HgMgSnSe2S2 (C2)

HgMgSnSe2S2 was modelled from HgZnSnS4 (I-4; itself made from HgAl2S4 by substitution) by replacing 50% of the S by Se in an ordered pattern, then replacing Zn by Mg.

Structure relaxed by PBEsol in the program Quantum ESPRESSO. Also run on that structure: the hybrid HSE06@PBE (GPAW). Relaxed separately: the machine-learned potential PET-OMAD-S.

Computing times, on virtual CPUs of a shared server
Method | k-points | One run
PBEsol (Quantum ESPRESSO) | 6×6×6 | not given
GLLB-SC (GPAW) | 6×6×6 | 2.5 min on 4 CPUs
HSE06@PBE (GPAW) | 3×3×3 | 2.6 min on 2 CPUs
PET-OMAD-S | n/a | under 1 s on 1 CPU
One run is the wall time to compute the 7-atom cell from scratch, at fixed geometry with those k-points, plus any analysis of its bands, orbitals and charges, which differs between methods.

Spin-orbit coupling is left out of the properties listed below, though the crystal holds Hg. The formation energy's elemental references include the S8 molecule.

The crystal is monoclinic (C2). Its primitive cell in extended XYZ format, in Å:
7
Lattice="0.0223 5.5188 -4.1698 -0.0223 5.5188 4.1698 4.0561 -5.5188 -0.0217" pbc="T T T"
Se 3.859 -1.533 1.995
Se 0.198 3.986 -2.017
S 2.064 1.505 -0.009
S 1.992 7.023 -0.012
Mg 0 5.604 0
Sn 2.017 2.737 2.074
Hg 0 11.031 0

Mg has 2 S at 2.45 and 2 Se at 2.59 Å; Sn has 2 S at 2.42 and 2 Se at 2.54 Å; Hg has 2 S at 2.56 and 2 Se at 2.64 Å.

At 0 K, PET-OMAD-S finds no imaginary vibration in a supercell of 56 atoms.

Property | Method and value
Band gap (eV) | PBEsol gives 1.20, HSE06@PBE gives 2.14
Formation energy (eV/atom) | PBEsol gives −0.552, PET-OMAD-S gives −0.556
Volume per atom (Å³) | PBEsol gives 26.67, PET-OMAD-S gives 26.64
Bulk modulus (GPa) | PET-OMAD-S gives 26
Harmonic-mean electron mass (m_e) | PBEsol gives 0.176
Harmonic-mean hole mass (m_e) | PBEsol gives 0.39

In PBEsol the gap is direct; the valence edge is mainly Se p and S p.